Crystal record: Sn2ZrTiO4S2 (I4mm)

Sn2ZrTiO4S2 was modelled from PbTiO2S (P4mm; itself made from PbTiO3 by substitution) by replacing 50% of the Ti by Zr in an ordered pattern, then replacing Pb by Sn.

How was it computed?
VASP relaxed the cell in LDA, with PBE PAW potentials (O, S, Ti_sv, Zr_sv, Sn_d), a 520 eV cutoff, Gaussian smearing of 0.02 eV. That geometry also served for the hybrid HSE06 (VASP). A copy was also relaxed with the machine-learned potential MACE-MPA-0.

Computing times, on virtual CPUs of a shared server
Method | k-points | One run
LDA (VASP) | 5×5×5 | 2.6 min on 1 CPU
r2SCAN (VASP) | 5×5×5 | 4.9 min on 1 CPU
HSE06 (VASP) | 3×3×3 | 9.8 min on 2 CPUs
MACE-MPA-0 | n/a | under 1 s on 1 CPU
One run is the wall time to compute the 10-atom cell from scratch, at fixed geometry with those k-points, plus any analysis of its bands, orbitals and charges, which differs between methods.

The formation energy's elemental references include the S8 molecule.

Where are the atoms?
{"space_group": "I4mm (No. 107)", "abc_angstrom": [5.416, 5.416, 11.143], "angles": [90, 90, 90], "sites": [["O", "8c", 0.2561, 0.2561, 0.2335], ["S", "2a", 0, 0, 0.5036], ["S", "2a", 0, 0, 0.984], ["Zr", "2a", 0, 0, 0.2901], ["Ti", "2a", 0, 0, 0.7819], ["Sn", "4b", 0, 0.5, 0.0982]]}

What is known of its stability?
At 0 K, LDA finds no imaginary vibration at the zone centre, though MACE-MPA-0 finds a vibration that is very soft or unstable.

What does the calculation predict?
Property | Method and value
Band gap (eV) | LDA gives 0.43, HSE06 gives 1.16
Formation energy (eV/atom) | LDA gives −2.189, MACE-MPA-0 gives −2.032
Volume per atom (Å³) | LDA gives 16.34, MACE-MPA-0 gives 17.46
Bulk modulus (GPa) | LDA gives 97, MACE-MPA-0 gives 83
Harmonic-mean hole mass (m_e) | LDA gives 0.34

In LDA the gap is indirect; the valence edge is mainly Sn s, O p and S p; the conduction edge is mainly Ti d.